Relaxed structures: Al2NP

Hydrostatic pressure was applied to Al2NP. The atoms and the lattice relaxed at each pressure.

Al2NP (P3m1), relaxed in r2SCAN (VASP):
{"group": "P3m1", "cell": {"a": 3.473, "c": 17.173}, "sites": [["Al", "1a", 0, 0, 0.3295], ["Al", "1a", 0, 0, 0.6636], ["Al", "1a", 0, 0, 0.9975], ["Al", "1b", "1/3", "2/3", 0.1336], ["Al", "1b", "1/3", "2/3", 0.5253], ["Al", "1b", "1/3", "2/3", 0.8596], ["N", "1a", 0, 0, 0.1062], ["N", "1b", "1/3", "2/3", 0.6356], ["N", "1b", "1/3", "2/3", 0.9699], ["P", "1a", 0, 0, 0.4665], ["P", "1a", 0, 0, 0.801], ["P", "1b", "1/3", "2/3", 0.2714]]}

Al2NP (P3m1), relaxed in PBEsol (VASP):
{"group": "P3m1", "cell": {"a": 3.47, "c": 17.208}, "sites": [["Al", "1a", 0, 0, 0.3297], ["Al", "1a", 0, 0, 0.6636], ["Al", "1a", 0, 0, 0.9972], ["Al", "1b", "1/3", "2/3", 0.1323], ["Al", "1b", "1/3", "2/3", 0.526], ["Al", "1b", "1/3", "2/3", 0.8604], ["N", "1a", 0, 0, 0.1062], ["N", "1b", "1/3", "2/3", 0.6364], ["N", "1b", "1/3", "2/3", 0.9709], ["P", "1a", 0, 0, 0.4663], ["P", "1a", 0, 0, 0.801], ["P", "1b", "1/3", "2/3", 0.2702]]}

Al2NP (P3m1), relaxed in mBEEF (VASP):
{"group": "P3m1", "cell": {"a": 3.47, "c": 17.11}, "sites": [["Al", "1a", 0, 0, 0.3292], ["Al", "1a", 0, 0, 0.6632], ["Al", "1a", 0, 0, 0.9979], ["Al", "1b", "1/3", "2/3", 0.1341], ["Al", "1b", "1/3", "2/3", 0.5248], ["Al", "1b", "1/3", "2/3", 0.8596], ["N", "1a", 0, 0, 0.1066], ["N", "1b", "1/3", "2/3", 0.6352], ["N", "1b", "1/3", "2/3", 0.97], ["P", "1a", 0, 0, 0.4665], ["P", "1a", 0, 0, 0.801], ["P", "1b", "1/3", "2/3", 0.2718]]}

Al2NP (P3m1), relaxed in HSE06 (VASP):
{"group": "P3m1", "cell": {"a": 3.47, "c": 17.162}, "sites": [["Al", "1a", 0, 0, 0.3292], ["Al", "1a", 0, 0, 0.6634], ["Al", "1a", 0, 0, 0.9978], ["Al", "1b", "1/3", "2/3", 0.1339], ["Al", "1b", "1/3", "2/3", 0.5252], ["Al", "1b", "1/3", "2/3", 0.8597], ["N", "1a", 0, 0, 0.1063], ["N", "1b", "1/3", "2/3", 0.6356], ["N", "1b", "1/3", "2/3", 0.97], ["P", "1a", 0, 0, 0.4665], ["P", "1a", 0, 0, 0.8009], ["P", "1b", "1/3", "2/3", 0.2714]]}

Al2NP (P3m1), at 1.5 GPa, relaxed in r2SCAN (VASP):
{"group": "P3m1", "cell": {"a": 3.458, "c": 17.119}, "sites": [["Al", "1a", 0, 0, 0.3296], ["Al", "1a", 0, 0, 0.6636], ["Al", "1a", 0, 0, 0.9975], ["Al", "1b", "1/3", "2/3", 0.1336], ["Al", "1b", "1/3", "2/3", 0.5254], ["Al", "1b", "1/3", "2/3", 0.8597], ["N", "1a", 0, 0, 0.1063], ["N", "1b", "1/3", "2/3", 0.6358], ["N", "1b", "1/3", "2/3", 0.9701], ["P", "1a", 0, 0, 0.4664], ["P", "1a", 0, 0, 0.8008], ["P", "1b", "1/3", "2/3", 0.2712]]}

Al2NP (P3m1), at 1.5 GPa, relaxed in PBEsol (VASP):
{"group": "P3m1", "cell": {"a": 3.453, "c": 17.156}, "sites": [["Al", "1a", 0, 0, 0.3298], ["Al", "1a", 0, 0, 0.6636], ["Al", "1a", 0, 0, 0.9971], ["Al", "1b", "1/3", "2/3", 0.1321], ["Al", "1b", "1/3", "2/3", 0.5262], ["Al", "1b", "1/3", "2/3", 0.8605], ["N", "1a", 0, 0, 0.1062], ["N", "1b", "1/3", "2/3", 0.6366], ["N", "1b", "1/3", "2/3", 0.9711], ["P", "1a", 0, 0, 0.4661], ["P", "1a", 0, 0, 0.8009], ["P", "1b", "1/3", "2/3", 0.2699]]}

Al2NP (P3m1), at 1.5 GPa, relaxed in mBEEF (VASP):
{"group": "P3m1", "cell": {"a": 3.454, "c": 17.055}, "sites": [["Al", "1a", 0, 0, 0.3293], ["Al", "1a", 0, 0, 0.6632], ["Al", "1a", 0, 0, 0.9978], ["Al", "1b", "1/3", "2/3", 0.134], ["Al", "1b", "1/3", "2/3", 0.525], ["Al", "1b", "1/3", "2/3", 0.8597], ["N", "1a", 0, 0, 0.1066], ["N", "1b", "1/3", "2/3", 0.6355], ["N", "1b", "1/3", "2/3", 0.9702], ["P", "1a", 0, 0, 0.4664], ["P", "1a", 0, 0, 0.8008], ["P", "1b", "1/3", "2/3", 0.2716]]}

Al2NP (P3m1), at 1.5 GPa, relaxed in HSE06 (VASP):
{"group": "P3m1", "cell": {"a": 3.455, "c": 17.11}, "sites": [["Al", "1a", 0, 0, 0.3293], ["Al", "1a", 0, 0, 0.6634], ["Al", "1a", 0, 0, 0.9978], ["Al", "1b", "1/3", "2/3", 0.1339], ["Al", "1b", "1/3", "2/3", 0.5253], ["Al", "1b", "1/3", "2/3", 0.8598], ["N", "1a", 0, 0, 0.1064], ["N", "1b", "1/3", "2/3", 0.6358], ["N", "1b", "1/3", "2/3", 0.9701], ["P", "1a", 0, 0, 0.4664], ["P", "1a", 0, 0, 0.8007], ["P", "1b", "1/3", "2/3", 0.2712]]}

Al2NP (P3m1), at 3 GPa, relaxed in r2SCAN (VASP):
{"group": "P3m1", "cell": {"a": 3.444, "c": 17.067}, "sites": [["Al", "1a", 0, 0, 0.3296], ["Al", "1a", 0, 0, 0.6635], ["Al", "1a", 0, 0, 0.9975], ["Al", "1b", "1/3", "2/3", 0.1335], ["Al", "1b", "1/3", "2/3", 0.5255], ["Al", "1b", "1/3", "2/3", 0.8598], ["N", "1a", 0, 0, 0.1064], ["N", "1b", "1/3", "2/3", 0.6359], ["N", "1b", "1/3", "2/3", 0.9702], ["P", "1a", 0, 0, 0.4663], ["P", "1a", 0, 0, 0.8007], ["P", "1b", "1/3", "2/3", 0.271]]}

Al2NP (P3m1), at 3 GPa, relaxed in PBEsol (VASP):
{"group": "P3m1", "cell": {"a": 3.437, "c": 17.105}, "sites": [["Al", "1a", 0, 0, 0.3299], ["Al", "1a", 0, 0, 0.6636], ["Al", "1a", 0, 0, 0.997], ["Al", "1b", "1/3", "2/3", 0.1319], ["Al", "1b", "1/3", "2/3", 0.5264], ["Al", "1b", "1/3", "2/3", 0.8606], ["N", "1a", 0, 0, 0.1063], ["N", "1b", "1/3", "2/3", 0.6368], ["N", "1b", "1/3", "2/3", 0.9712], ["P", "1a", 0, 0, 0.466], ["P", "1a", 0, 0, 0.8007], ["P", "1b", "1/3", "2/3", 0.2696]]}

Al2NP (P3m1), at 3 GPa, relaxed in mBEEF (VASP):
{"group": "P3m1", "cell": {"a": 3.44, "c": 17.003}, "sites": [["Al", "1a", 0, 0, 0.3293], ["Al", "1a", 0, 0, 0.6632], ["Al", "1a", 0, 0, 0.9978], ["Al", "1b", "1/3", "2/3", 0.1339], ["Al", "1b", "1/3", "2/3", 0.5251], ["Al", "1b", "1/3", "2/3", 0.8598], ["N", "1a", 0, 0, 0.1067], ["N", "1b", "1/3", "2/3", 0.6357], ["N", "1b", "1/3", "2/3", 0.9703], ["P", "1a", 0, 0, 0.4663], ["P", "1a", 0, 0, 0.8007], ["P", "1b", "1/3", "2/3", 0.2714]]}

Al2NP (P3m1), at 3 GPa, relaxed in HSE06 (VASP):
{"group": "P3m1", "cell": {"a": 3.441, "c": 17.059}, "sites": [["Al", "1a", 0, 0, 0.3293], ["Al", "1a", 0, 0, 0.6633], ["Al", "1a", 0, 0, 0.9978], ["Al", "1b", "1/3", "2/3", 0.1338], ["Al", "1b", "1/3", "2/3", 0.5254], ["Al", "1b", "1/3", "2/3", 0.8599], ["N", "1a", 0, 0, 0.1065], ["N", "1b", "1/3", "2/3", 0.6359], ["N", "1b", "1/3", "2/3", 0.9702], ["P", "1a", 0, 0, 0.4662], ["P", "1a", 0, 0, 0.8005], ["P", "1b", "1/3", "2/3", 0.271]]}

Al2NP (P3m1), at 4.5 GPa, relaxed in r2SCAN (VASP):
{"group": "P3m1", "cell": {"a": 3.43, "c": 17.017}, "sites": [["Al", "1a", 0, 0, 0.3297], ["Al", "1a", 0, 0, 0.6635], ["Al", "1a", 0, 0, 0.9974], ["Al", "1b", "1/3", "2/3", 0.1335], ["Al", "1b", "1/3", "2/3", 0.5256], ["Al", "1b", "1/3", "2/3", 0.8599], ["N", "1a", 0, 0, 0.1065], ["N", "1b", "1/3", "2/3", 0.6361], ["N", "1b", "1/3", "2/3", 0.9703], ["P", "1a", 0, 0, 0.4662], ["P", "1a", 0, 0, 0.8005], ["P", "1b", "1/3", "2/3", 0.2708]]}

Al2NP (P3m1), at 4.5 GPa, relaxed in PBEsol (VASP):
{"group": "P3m1", "cell": {"a": 3.422, "c": 17.056}, "sites": [["Al", "1a", 0, 0, 0.33], ["Al", "1a", 0, 0, 0.6636], ["Al", "1a", 0, 0, 0.9969], ["Al", "1b", "1/3", "2/3", 0.1317], ["Al", "1b", "1/3", "2/3", 0.5265], ["Al", "1b", "1/3", "2/3", 0.8608], ["N", "1a", 0, 0, 0.1063], ["N", "1b", "1/3", "2/3", 0.637], ["N", "1b", "1/3", "2/3", 0.9714], ["P", "1a", 0, 0, 0.4659], ["P", "1a", 0, 0, 0.8005], ["P", "1b", "1/3", "2/3", 0.2693]]}

Al2NP (P3m1), at 4.5 GPa, relaxed in mBEEF (VASP):
{"group": "P3m1", "cell": {"a": 3.426, "c": 16.955}, "sites": [["Al", "1a", 0, 0, 0.3294], ["Al", "1a", 0, 0, 0.6632], ["Al", "1a", 0, 0, 0.9977], ["Al", "1b", "1/3", "2/3", 0.1337], ["Al", "1b", "1/3", "2/3", 0.5253], ["Al", "1b", "1/3", "2/3", 0.8599], ["N", "1a", 0, 0, 0.1067], ["N", "1b", "1/3", "2/3", 0.6359], ["N", "1b", "1/3", "2/3", 0.9705], ["P", "1a", 0, 0, 0.4662], ["P", "1a", 0, 0, 0.8006], ["P", "1b", "1/3", "2/3", 0.2711]]}

Al2NP (P3m1), at 4.5 GPa, relaxed in HSE06 (VASP):
{"group": "P3m1", "cell": {"a": 3.427, "c": 17.009}, "sites": [["Al", "1a", 0, 0, 0.3294], ["Al", "1a", 0, 0, 0.6633], ["Al", "1a", 0, 0, 0.9977], ["Al", "1b", "1/3", "2/3", 0.1337], ["Al", "1b", "1/3", "2/3", 0.5256], ["Al", "1b", "1/3", "2/3", 0.86], ["N", "1a", 0, 0, 0.1066], ["N", "1b", "1/3", "2/3", 0.6361], ["N", "1b", "1/3", "2/3", 0.9704], ["P", "1a", 0, 0, 0.4661], ["P", "1a", 0, 0, 0.8004], ["P", "1b", "1/3", "2/3", 0.2708]]}
